Relaxed structures: ZrTi2N2O

Biaxial strain was applied to ZrTi2N2O in the (100) plane. Positive strain is tensile. The atoms and the rest of the lattice relaxed, so that the only stress is the imposed one.

ZrTi2N2O (I4mm), +0.5% biaxial strain in the (100) plane, relaxed in PBEsol:
{"group": "Imm2", "cell": {"a": 3.08, "b": 3.107, "c": 13.01}, "sites": [["N", "2b", 0, 0.5, 0.1705], ["N", "2b", 0, 0.5, 0.4939], ["O", "2b", 0, 0.5, 0.8356], ["Ti", "2b", 0, 0.5, 0.0002], ["Ti", "2b", 0, 0.5, 0.3399], ["Zr", "2b", 0, 0.5, 0.6598]]}

ZrTi2N2O (I4mm), +1% biaxial strain in the (100) plane, relaxed in PBEsol:
{"group": "Imm2", "cell": {"a": 3.067, "b": 3.123, "c": 13.075}, "sites": [["N", "2b", 0, 0.5, 0.171], ["N", "2b", 0, 0.5, 0.4941], ["O", "2b", 0, 0.5, 0.8352], ["Ti", "2b", 0, 0.5, 0.3409], ["Ti", "2b", 0, 0.5, 0.9997], ["Zr", "2b", 0, 0.5, 0.6592]]}

ZrTi2N2O (I4mm), +1.5% biaxial strain in the (100) plane, relaxed in PBEsol:
{"group": "Imm2", "cell": {"a": 3.054, "b": 3.138, "c": 13.14}, "sites": [["N", "2a", 0, 0, 0.1713], ["N", "2a", 0, 0, 0.4943], ["O", "2a", 0, 0, 0.8347], ["Ti", "2a", 0, 0, 0.3419], ["Ti", "2a", 0, 0, 0.9992], ["Zr", "2a", 0, 0, 0.6585]]}

ZrTi2N2O (I4mm), +1.5% biaxial strain in the (100) plane, other dimensions held, relaxed in PBEsol:
{"group": "Imm2", "cell": {"a": 3.092, "b": 3.138, "c": 13.14}, "sites": [["N", "2a", 0, 0, 0.1712], ["N", "2a", 0, 0, 0.4943], ["O", "2a", 0, 0, 0.8347], ["Ti", "2a", 0, 0, 0.342], ["Ti", "2a", 0, 0, 0.9993], ["Zr", "2a", 0, 0, 0.6585]]}
